Relaxed structures: MnRhTe

In MnRhTe, every Mn atom was replaced by V, Ni, Zn or Cd. Each began in the structure of MnRhTe, and the atoms and the lattice relaxed within its symmetry.

MnRhTe (F-43m), spin-polarized, relaxed in WC (GPAW):
{"group": "F-43m", "cell": {"a": 6.079}, "sites": [["Mn", "4a", 0, 0, 0], ["Rh", "4c", 0.25, 0.25, 0.25], ["Te", "4b", 0, 0, 0.5]]}

MnRhTe (F-43m), spin-polarized, relaxed in SOGGA (VASP):
{"group": "F-43m", "cell": {"a": 6.035}, "sites": [["Mn", "4a", 0, 0, 0], ["Rh", "4c", 0.25, 0.25, 0.25], ["Te", "4b", 0, 0, 0.5]]}

MnRhTe (F-43m), spin-polarized, relaxed in r2SCAN (VASP):
{"group": "F-43m", "cell": {"a": 6.14}, "sites": [["Mn", "4a", 0, 0, 0], ["Rh", "4c", 0.25, 0.25, 0.25], ["Te", "4b", 0, 0, 0.5]]}

VRhTe (F-43m), spin-polarized, relaxed in WC (GPAW):
{"group": "F-43m", "cell": {"a": 6.087}, "sites": [["Rh", "4c", 0.25, 0.25, 0.25], ["Te", "4b", 0, 0, 0.5], ["V", "4a", 0, 0, 0]]}

VRhTe (F-43m), spin-polarized, relaxed in SOGGA (VASP):
{"group": "F-43m", "cell": {"a": 6.041}, "sites": [["Rh", "4c", 0.25, 0.25, 0.25], ["Te", "4b", 0, 0, 0.5], ["V", "4a", 0, 0, 0]]}

VRhTe (F-43m), spin-polarized, relaxed in r2SCAN (VASP):
{"group": "F-43m", "cell": {"a": 6.147}, "sites": [["Rh", "4c", 0.25, 0.25, 0.25], ["Te", "4b", 0, 0, 0.5], ["V", "4a", 0, 0, 0]]}

NiRhTe (F-43m), unstable to distortion according to a learned potential, relaxed in WC (GPAW):
{"group": "F-43m", "cell": {"a": 5.934}, "sites": [["Ni", "4a", 0, 0, 0], ["Rh", "4c", 0.25, 0.25, 0.25], ["Te", "4b", 0, 0, 0.5]]}

NiRhTe (F-43m), unstable to distortion according to a learned potential, relaxed in SOGGA (VASP):
{"group": "F-43m", "cell": {"a": 5.895}, "sites": [["Ni", "4a", 0, 0, 0], ["Rh", "4c", 0.25, 0.25, 0.25], ["Te", "4b", 0, 0, 0.5]]}

NiRhTe (F-43m), unstable to distortion according to a learned potential, relaxed in r2SCAN (VASP):
{"group": "F-43m", "cell": {"a": 5.959}, "sites": [["Ni", "4a", 0, 0, 0], ["Rh", "4c", 0.25, 0.25, 0.25], ["Te", "4b", 0, 0, 0.5]]}

ZnRhTe (F-43m), relaxed in WC (GPAW):
{"group": "F-43m", "cell": {"a": 6.106}, "sites": [["Rh", "4c", 0.25, 0.25, 0.25], ["Te", "4b", 0, 0, 0.5], ["Zn", "4a", 0, 0, 0]]}

ZnRhTe (F-43m), relaxed in SOGGA (VASP):
{"group": "F-43m", "cell": {"a": 6.065}, "sites": [["Rh", "4c", 0.25, 0.25, 0.25], ["Te", "4b", 0, 0, 0.5], ["Zn", "4a", 0, 0, 0]]}

CdRhTe (F-43m), relaxed in WC (GPAW):
{"group": "F-43m", "cell": {"a": 6.324}, "sites": [["Cd", "4a", 0, 0, 0], ["Rh", "4c", 0.25, 0.25, 0.25], ["Te", "4b", 0, 0, 0.5]]}

CdRhTe (F-43m), relaxed in SOGGA (VASP):
{"group": "F-43m", "cell": {"a": 6.287}, "sites": [["Cd", "4a", 0, 0, 0], ["Rh", "4c", 0.25, 0.25, 0.25], ["Te", "4b", 0, 0, 0.5]]}

CdRhTe (F-43m), relaxed in r2SCAN (VASP):
{"group": "F-43m", "cell": {"a": 6.372}, "sites": [["Cd", "4a", 0, 0, 0], ["Rh", "4c", 0.25, 0.25, 0.25], ["Te", "4b", 0, 0, 0.5]]}

ZnRhTe (F-43m), held on the lattice of MnRhTe, relaxed in PBEsol (VASP):
{"group": "F-43m", "cell": {"a": 6.06}, "sites": [["Rh", "4c", 0.25, 0.25, 0.25], ["Te", "4b", 0, 0, 0.5], ["Zn", "4a", 0, 0, 0]]}

ZnRhTe (F-43m), held on the lattice of MnRhTe, relaxed in WC (GPAW):
{"group": "F-43m", "cell": {"a": 6.079}, "sites": [["Rh", "4c", 0.25, 0.25, 0.25], ["Te", "4b", 0, 0, 0.5], ["Zn", "4a", 0, 0, 0]]}

ZnRhTe (F-43m), held on the lattice of MnRhTe, relaxed in SOGGA (VASP):
{"group": "F-43m", "cell": {"a": 6.035}, "sites": [["Rh", "4c", 0.25, 0.25, 0.25], ["Te", "4b", 0, 0, 0.5], ["Zn", "4a", 0, 0, 0]]}

ZnRhTe (F-43m), held on the lattice of MnRhTe, relaxed in r2SCAN (VASP):
{"group": "F-43m", "cell": {"a": 6.139}, "sites": [["Rh", "4c", 0.25, 0.25, 0.25], ["Te", "4b", 0, 0, 0.5], ["Zn", "4a", 0, 0, 0]]}
